Relaxed structures: BaS

Biaxial strain was applied to BaS in the (001) plane. Positive strain is tensile. The atoms and the rest of the lattice relaxed, so that the only stress is the imposed one.

BaS (Fm-3m), -1% biaxial strain in the (001) plane, relaxed in r2SCAN (VASP):
{"group": "I4/mmm", "cell": {"a": 4.496, "c": 6.445}, "sites": [["Ba", "2a", 0, 0, 0], ["S", "2b", 0, 0, 0.5]]}

BaS (Fm-3m), -1% biaxial strain in the (001) plane, relaxed in r2SCAN+D3(BJ) (GPAW):
{"group": "I4/mmm", "cell": {"a": 4.485, "c": 6.427}, "sites": [["Ba", "2a", 0, 0, 0], ["S", "2b", 0, 0, 0.5]]}

BaS (Fm-3m), -1% biaxial strain in the (001) plane, relaxed in PBE+D3 (SIESTA):
{"group": "I4/mmm", "cell": {"a": 4.483, "c": 6.426}, "sites": [["Ba", "2a", 0, 0, 0], ["S", "2b", 0, 0, 0.5]]}

BaS (Fm-3m), -0.5% biaxial strain in the (001) plane, relaxed in r2SCAN (VASP):
{"group": "I4/mmm", "cell": {"a": 4.519, "c": 6.433}, "sites": [["Ba", "2a", 0, 0, 0], ["S", "2b", 0, 0, 0.5]]}

BaS (Fm-3m), -0.5% biaxial strain in the (001) plane, relaxed in PBEsol (Quantum ESPRESSO):
{"group": "I4/mmm", "cell": {"a": 4.462, "c": 6.353}, "sites": [["Ba", "2a", 0, 0, 0], ["S", "2b", 0, 0, 0.5]]}

BaS (Fm-3m), -0.5% biaxial strain in the (001) plane, relaxed in r2SCAN+D3(BJ) (GPAW):
{"group": "I4/mmm", "cell": {"a": 4.508, "c": 6.417}, "sites": [["Ba", "2a", 0, 0, 0], ["S", "2b", 0, 0, 0.5]]}

BaS (Fm-3m), -0.5% biaxial strain in the (001) plane, relaxed in PBE+D3 (SIESTA):
{"group": "I4/mmm", "cell": {"a": 4.506, "c": 6.415}, "sites": [["Ba", "2a", 0, 0, 0], ["S", "2b", 0, 0, 0.5]]}

BaS (Fm-3m), +0.5% biaxial strain in the (001) plane, relaxed in r2SCAN (VASP):
{"group": "I4/mmm", "cell": {"a": 4.564, "c": 6.41}, "sites": [["Ba", "2a", 0, 0, 0], ["S", "2b", 0, 0, 0.5]]}

BaS (Fm-3m), +0.5% biaxial strain in the (001) plane, relaxed in PBEsol (Quantum ESPRESSO):
{"group": "I4/mmm", "cell": {"a": 4.507, "c": 6.332}, "sites": [["Ba", "2a", 0, 0, 0], ["S", "2b", 0, 0, 0.5]]}

BaS (Fm-3m), +0.5% biaxial strain in the (001) plane, relaxed in r2SCAN+D3(BJ) (GPAW):
{"group": "I4/mmm", "cell": {"a": 4.553, "c": 6.397}, "sites": [["Ba", "2a", 0, 0, 0], ["S", "2b", 0, 0, 0.5]]}

BaS (Fm-3m), +0.5% biaxial strain in the (001) plane, relaxed in PBE+D3 (SIESTA):
{"group": "I4/mmm", "cell": {"a": 4.551, "c": 6.395}, "sites": [["Ba", "2a", 0, 0, 0], ["S", "2b", 0, 0, 0.5]]}

BaS (Fm-3m), +1% biaxial strain in the (001) plane, relaxed in r2SCAN (VASP):
{"group": "I4/mmm", "cell": {"a": 4.587, "c": 6.399}, "sites": [["Ba", "2a", 0, 0, 0], ["S", "2b", 0, 0, 0.5]]}

BaS (Fm-3m), +1% biaxial strain in the (001) plane, relaxed in r2SCAN+D3(BJ) (GPAW):
{"group": "I4/mmm", "cell": {"a": 4.576, "c": 6.387}, "sites": [["Ba", "2a", 0, 0, 0], ["S", "2b", 0, 0, 0.5]]}

BaS (Fm-3m), +1% biaxial strain in the (001) plane, relaxed in PBE+D3 (SIESTA):
{"group": "I4/mmm", "cell": {"a": 4.574, "c": 6.385}, "sites": [["Ba", "2a", 0, 0, 0], ["S", "2b", 0, 0, 0.5]]}

BaS (Fm-3m), +1% biaxial strain in the (001) plane, other dimensions held, relaxed in r2SCAN (VASP):
{"group": "I4/mmm", "cell": {"a": 4.587, "c": 6.423}, "sites": [["Ba", "2a", 0, 0, 0], ["S", "2b", 0, 0, 0.5]]}

BaS (Fm-3m), +1% biaxial strain in the (001) plane, other dimensions held, relaxed in PBEsol (Quantum ESPRESSO):
{"group": "I4/mmm", "cell": {"a": 4.53, "c": 6.343}, "sites": [["Ba", "2a", 0, 0, 0], ["S", "2b", 0, 0, 0.5]]}

BaS (Fm-3m), +1% biaxial strain in the (001) plane, other dimensions held, relaxed in r2SCAN+D3(BJ) (GPAW):
{"group": "I4/mmm", "cell": {"a": 4.576, "c": 6.407}, "sites": [["Ba", "2a", 0, 0, 0], ["S", "2b", 0, 0, 0.5]]}

BaS (Fm-3m), +1% biaxial strain in the (001) plane, other dimensions held, relaxed in PBE+D3 (SIESTA):
{"group": "I4/mmm", "cell": {"a": 4.574, "c": 6.404}, "sites": [["Ba", "2a", 0, 0, 0], ["S", "2b", 0, 0, 0.5]]}
